Crystal record: Cd3HgS2SeTe (Amm2)

Cd3HgS2SeTe was built from Cd4S2SeTe (Amm2; itself made from CdTe by substitution) by replacing 25% of the Cd by Hg in an ordered pattern.

Method
Structure relaxed by r2SCAN in the program VASP. Also run on that structure: the hybrid r2SCAN0 (VASP). Relaxed separately: PBEsol (VASP) and the machine-learned potential PET-OMat-S.

Computing times, on virtual CPUs of a shared Intel Xeon server
Method | k-points | One run
r2SCAN (VASP) | 6×4×4 | 4.7 min on 1 CPU
PBEsol (VASP) | 6×4×4 | 1.7 min on 1 CPU
r2SCAN+D3(BJ) (VASP) | 6×4×4 | 6.2 min on 1 CPU
r2SCAN0 (VASP) | 4×2×2 | 2.8 min on 8 CPUs
PET-OMat-S | n/a | under 1 s on 1 CPU
One run is the wall time to compute the 8-atom cell from scratch, at fixed geometry with those k-points, plus any analysis of its bands, orbitals and charges, which differs between methods.

Spin-orbit coupling is left out of the properties listed below, though the crystal holds Hg and Te. The formation energy's elemental references include the S8 molecule.

Structure
The crystal is orthorhombic (Amm2). Its primitive cell in fractional coordinates:
a, b, c = 4.344, 7.494, 7.494 Å; α, β, γ = 70.73°, 90°, 90°
S 0 0.1232 0.6245
S 0 0.6245 0.1232
Se 0.5 0.1265 0.1265
Hg 0 0.9961 0.9961
Cd 0.5 0.5031 0.0182
Cd 0.5 0.0182 0.5031
Cd 0 0.4837 0.4837
Te 0.5 0.6249 0.6249

Hg has 2 S at 2.63 and 2 Se at 2.69 Å.

Properties
Method | Band gap (eV) | Formation energy (eV/atom) | Volume per atom (Å³) | Bulk modulus (GPa)
r2SCAN | 0.24 | −0.558 | 28.79 | n/a
r2SCAN0 | 1.62 | n/a | n/a | n/a
PBEsol | 0.00 | −0.416 | 28.05 | n/a
PET-OMat-S | n/a | −0.451 | 29.74 | 44

The r2SCAN gap is so narrow that the bands may be crossed or inverted.

Stability
At 0 K, PET-OMat-S finds no imaginary vibration in a supercell of 16 atoms. Its r2SCAN energy of mixing from Cd4S2SeTe and Hg4S2SeTe in the Amm2 structure is +11 meV/atom.